Relaxed structures: Ge

The amount of Ga in Ge was varied, by putting it in place of one Ge atom (site 2 of 2) in cells of 32 and 8 atoms. In each cell the atoms and the lattice relaxed.

Ga substituting for Ge (site 2 of 2) in Ge (P63/mmc), 3.12% Ga, relaxed in PBE (GPAW):
{"group": "P3m1", "cell": {"a": 8.137, "c": 13.385}, "sites": [["Ga", "1a", 0, 0, 0.3425], ["Ge", "1a", 0, 0, 0.1573], ["Ge", "1b", "1/3", "2/3", 0.0944], ["Ge", "1b", "1/3", "2/3", 0.4055], ["Ge", "1b", "1/3", "2/3", 0.5919], ["Ge", "1b", "1/3", "2/3", 0.9079], ["Ge", "1c", "2/3", "1/3", 0.6574], ["Ge", "1c", "2/3", "1/3", 0.8436], ["Ge", "3d", 0.1666, 0.3332, 0.6557], ["Ge", "3d", 0.1668, 0.3336, 0.8437], ["Ge", "3d", 0.3296, 0.1648, 0.4071], ["Ge", "3d", 0.3316, 0.1658, 0.0924], ["Ge", "3d", 0.334, 0.167, 0.9069], ["Ge", "3d", 0.3351, 0.1676, 0.5921], ["Ge", "3d", 0.5006, 0.0013, 0.1569], ["Ge", "3d", 0.5019, 0.0037, 0.3451]]}

Ga substituting for Ge (site 2 of 2) in Ge (P63/mmc), 12.5% Ga, relaxed in PBE (GPAW):
8
Lattice="4.0569 0 0 -2.0285 3.5134 0 0 0 13.5059" pbc="T T T"
Ge 0 0 1.241
Ge 0 2.342 2.101
Ga 0 2.342 4.621
Ge 0 0 5.538
Ge 0 0 8.005
Ge 2.028 1.171 8.874
Ge 2.028 1.171 11.398
Ge 0 0 12.245
